Relaxed structures: Sn3Ge2Se10

One point defect at a time was put into Sn3Ge2Se10: Se vacancy (site 4 of 5); Ge-on-Sn antisite (site 2 of 2); Sn interstitial. The perfect cell has 30 atoms. Its lattice was held, and the atoms relaxed.

Sn3Ge2Se10 (P-1), relaxed in r2SCAN+D3(BJ):
{"group": "P-1", "cell": {"a": 3.738, "b": 7.225, "c": 14.349, "alpha": 91.86, "beta": 90.0, "gamma": 104.99}, "sites": [["Ge", "2i", 0.2043, 0.4085, 0.5965], ["Se", "2i", 0.0411, 0.0821, 0.6734], ["Se", "2i", 0.1716, 0.3433, 0.916], ["Se", "2i", 0.2282, 0.4562, 0.2941], ["Se", "2i", 0.361, 0.722, 0.5139], ["Se", "2i", 0.4333, 0.8666, 0.8789], ["Sn", "1a", 0, 0, 0], ["Sn", "2i", 0.3947, 0.7894, 0.2047]]}

Sn3Ge2Se10 (P-1), relaxed in rVV10:
{"group": "P-1", "cell": {"a": 3.868, "b": 7.082, "c": 14.599, "alpha": 94.89, "beta": 90.0, "gamma": 105.85}, "sites": [["Ge", "2i", 0.2058, 0.4118, 0.5965], ["Se", "2i", 0.0353, 0.0713, 0.6705], ["Se", "2i", 0.1784, 0.3566, 0.919], ["Se", "2i", 0.2197, 0.4397, 0.2905], ["Se", "2i", 0.3686, 0.7365, 0.5159], ["Se", "2i", 0.4272, 0.855, 0.8753], ["Sn", "1a", 0, 0, 0], ["Sn", "2i", 0.3937, 0.787, 0.2052]]}

A neutral Se vacancy (site 4 of 5) in Sn3Ge2Se10 (P-1), 30-atom cell, relaxed in r2SCAN+D3(BJ):
29
Lattice="-6.9786 1.8689 0.0469 0 7.4757 0 0.3861 3.7379 -14.3438" pbc="T T T"
Se -2.1 11.208 -13.184
Se -2.044 7.475 -13.093
Se -5.726 7.49 -12.516
Se -5.717 11.198 -12.507
Sn -1.209 5.5 -11.492
Sn -1.211 9.444 -11.485
Se -3.457 5.711 -10.097
Se -3.471 9.258 -10.083
Se -0.216 3.738 -9.696
Ge -2.542 3.735 -8.476
Ge -2.866 7.482 -8.37
Se -4.844 3.712 -7.368
Se -4.992 7.507 -7.32
Se -1.692 5.692 -7.014
Se -1.693 9.259 -7.001
Ge -4.003 5.576 -5.757
Ge -3.995 9.37 -5.75
Se -6.323 5.592 -4.624
Se -6.304 9.357 -4.613
Se -3.044 3.731 -4.215
Se -3.078 7.483 -4.216
Sn -5.417 3.742 -2.914
Sn -5.421 7.47 -2.929
Se -0.873 1.861 -1.717
Se -0.871 5.613 -1.716
Se -4.509 1.871 -1.171
Se -4.531 5.604 -1.175
Sn -6.91 1.87 0.014
Sn -6.954 5.605 0.037

A neutral Se vacancy (site 4 of 5) in Sn3Ge2Se10 (P-1), 30-atom cell, relaxed in rVV10:
29
Lattice="-6.808 1.9341 0.242 0 7.7364 0 0.776 3.8682 -14.578" pbc="T T T"
Se -1.754 11.612 -13.364
Se -1.696 7.74 -13.252
Se -5.128 7.763 -12.517
Se -5.122 11.584 -12.481
Sn -0.842 5.687 -11.622
Sn -0.858 9.791 -11.632
Se -3.164 5.91 -10.208
Se -3.175 9.597 -10.187
Se 0.173 3.849 -9.764
Ge -2.235 3.851 -8.508
Ge -2.58 7.747 -8.434
Se -4.624 3.804 -7.412
Se -4.773 7.804 -7.377
Se -1.39 5.89 -7.014
Se -1.356 9.575 -7.004
Ge -3.769 5.759 -5.751
Ge -3.73 9.691 -5.726
Se -6.144 5.793 -4.577
Se -6.102 9.671 -4.55
Se -2.798 7.722 -4.163
Se -2.775 3.876 -4.145
Sn -5.218 3.872 -2.822
Sn -5.199 7.728 -2.824
Se -0.891 1.926 -1.767
Se -0.877 5.814 -1.756
Se -4.272 1.953 -1.023
Se -4.304 5.789 -1.03
Sn -6.719 1.942 0.216
Sn -6.777 5.801 0.233

A neutral Ge-on-Sn antisite (site 2 of 2) in Sn3Ge2Se10 (P-1), 30-atom cell, relaxed in r2SCAN+D3(BJ):
{"group": "P-1", "cell": {"a": 7.225, "b": 7.476, "c": 14.828, "alpha": 75.4, "beta": 84.45, "gamma": 75.01}, "sites": [["Ge", "1a", 0, 0, 0], ["Ge", "2i", 0.4074, 0.1967, 0.4024], ["Ge", "2i", 0.4081, 0.6968, 0.4031], ["Se", "2i", 0.0791, 0.3176, 0.3248], ["Se", "2i", 0.0807, 0.8169, 0.3263], ["Se", "2i", 0.1323, 0.7855, 0.8841], ["Se", "2i", 0.1335, 0.2638, 0.8844], ["Se", "2i", 0.2783, 0.9236, 0.5141], ["Se", "2i", 0.2785, 0.4236, 0.5133], ["Se", "2i", 0.3291, 0.8779, 0.0787], ["Se", "2i", 0.3417, 0.3728, 0.0843], ["Se", "2i", 0.4581, 0.5303, 0.7077], ["Se", "2i", 0.4587, 0.033, 0.7072], ["Sn", "1c", 0, 0.5, 0], ["Sn", "2i", 0.2064, 0.5983, 0.2032], ["Sn", "2i", 0.2069, 0.0952, 0.203]]}

A neutral Ge-on-Sn antisite (site 2 of 2) in Sn3Ge2Se10 (P-1), 30-atom cell, relaxed in rVV10:
{"group": "P-1", "cell": {"a": 7.082, "b": 7.736, "c": 15.102, "alpha": 104.84, "beta": 90.71, "gamma": 105.85}, "sites": [["Ge", "1a", 0, 0, 0], ["Ge", "2i", 0.4113, 0.4021, 0.5976], ["Ge", "2i", 0.412, 0.9012, 0.5971], ["Se", "2i", 0.0682, 0.3532, 0.6718], ["Se", "2i", 0.0694, 0.8525, 0.6706], ["Se", "2i", 0.1446, 0.3366, 0.12], ["Se", "2i", 0.147, 0.8558, 0.1192], ["Se", "2i", 0.2637, 0.5579, 0.484], ["Se", "2i", 0.2641, 0.0589, 0.4849], ["Se", "2i", 0.3432, 0.0482, 0.9235], ["Se", "2i", 0.3541, 0.547, 0.9186], ["Se", "2i", 0.4413, 0.7558, 0.2878], ["Se", "2i", 0.4424, 0.2542, 0.2892], ["Sn", "1c", 0, 0.5, 0], ["Sn", "2i", 0.2076, 0.1984, 0.7961], ["Sn", "2i", 0.2083, 0.7019, 0.7965]]}

A neutral Sn interstitial in Sn3Ge2Se10 (P-1), 30-atom cell, relaxed in r2SCAN+D3(BJ):
31
Lattice="-6.9786 1.8689 0.0469 0 7.4757 0 0.3861 3.7379 -14.3438" pbc="T T T"
Se -2.171 7.495 -13.212
Se -2.142 11.204 -13.233
Se -5.808 7.486 -12.669
Se -5.78 11.209 -12.679
Sn -1.211 9.345 -11.552
Sn -1.349 5.618 -11.511
Se -3.501 9.518 -10.151
Se -3.593 5.367 -10.138
Sn -5.199 7.476 -9.868
Se -0.275 3.725 -9.747
Se -0.258 7.506 -9.739
Ge -2.512 3.746 -8.31
Ge -2.372 7.475 -8.263
Se -4.795 3.725 -7.243
Se -4.873 7.478 -7.186
Se -1.601 5.59 -6.816
Se -1.591 9.359 -6.825
Ge -3.897 5.538 -5.665
Ge -3.886 9.413 -5.663
Se -6.26 9.358 -4.652
Se -6.266 5.593 -4.645
Se -3.029 3.733 -4.088
Se -3.054 7.487 -4.15
Sn -5.464 3.739 -2.905
Sn -5.444 7.478 -2.935
Se -0.97 5.613 -1.854
Se -0.961 1.868 -1.804
Se -4.622 1.872 -1.17
Se -4.621 5.611 -1.177
Sn -0.117 3.773 -0.122
Sn -0.114 7.446 -0.115

A neutral Sn interstitial in Sn3Ge2Se10 (P-1), 30-atom cell, relaxed in rVV10:
31
Lattice="-6.808 1.9341 0.242 0 7.7364 0 0.776 3.8682 -14.578" pbc="T T T"
Se -1.877 11.58 -13.473
Se -1.935 7.752 -13.424
Se -5.325 7.744 -12.679
Se -5.271 11.579 -12.705
Sn -0.941 9.665 -11.755
Sn -1.097 5.797 -11.714
Se -3.366 5.447 -10.285
Se -3.23 9.926 -10.279
Se 0.032 3.835 -9.882
Se 0.047 7.771 -9.884
Sn -4.717 7.719 -9.821
Ge -2.158 3.886 -8.342
Ge -1.934 7.76 -8.215
Se -4.526 3.865 -7.258
Se -4.629 7.742 -7.122
Se -1.202 5.783 -6.798
Se -1.174 9.719 -6.812
Ge -3.573 5.723 -5.617
Ge -3.557 9.769 -5.611
Se -6.011 5.799 -4.573
Se -6.013 9.688 -4.584
Se -2.714 7.756 -4.058
Se -2.7 3.873 -3.985
Sn -5.237 3.872 -2.792
Sn -5.188 7.745 -2.824
Se -1.008 1.922 -1.878
Se -0.998 5.821 -1.944
Se -4.411 1.944 -1.005
Se -4.419 5.8 -1.018
Sn -0.188 3.906 -0.159
Sn -0.161 7.697 -0.14
